Cu6PbSb (P4/mmm)

This crystal was derived from Ni6PbSb (P4/mmm; itself made from Ni3Pb by substitution) by replacing Ni by Cu.

Method
We optimised the atoms and lattice with plane-wave PBE in Quantum ESPRESSO, keeping the symmetry. For comparison we relaxed it with the machine-learned potential MACE-MPA-0.

Computing times, on virtual CPUs of a shared server
Method | k-points | One run
PBE (Quantum ESPRESSO) | 10×10×5 | 3.7 min on 8 CPUs
MACE-MPA-0 | n/a | under 1 s on 1 CPU
One run is the wall time to compute the 8-atom cell from scratch, at fixed geometry with those k-points, plus any analysis of its bands, orbitals and charges, which differs between methods.

A machine-learned potential finds that this structure, once disturbed, distorts and gains at least 26 meV per atom. The density of states is a broadened average over interpolated bands, and can be 20% or more from the value at the Fermi level itself.

Structure
The crystal is tetragonal (P4/mmm). Its primitive cell in POSCAR format:
Cu6PbSb
1.0
3.926 0 0
0 3.926 0
0 0 7.9165
Cu Sb Pb
6 1 1
Direct
0.5 0.5 0
0 0.5 0.2422
0.5 0 0.2422
0.5 0.5 0.5
0 0.5 0.7578
0.5 0 0.7578
0 0 0
0 0 0.5

Properties
Property | Method and value
Formation energy (eV/atom) | PBE gives 0.177, MACE-MPA-0 gives 0.167
Volume per atom (Å³) | PBE gives 15.25, MACE-MPA-0 gives 15.10
Bulk modulus (GPa) | MACE-MPA-0 gives 93
Density of states at E_F (states/eV per atom) | PBE gives 0.29

It has no band gap in PBE.

Stability
At 0 K, MACE-MPA-0 finds no imaginary vibration in a supercell of 32 atoms. In PBE it is unstable against its elements.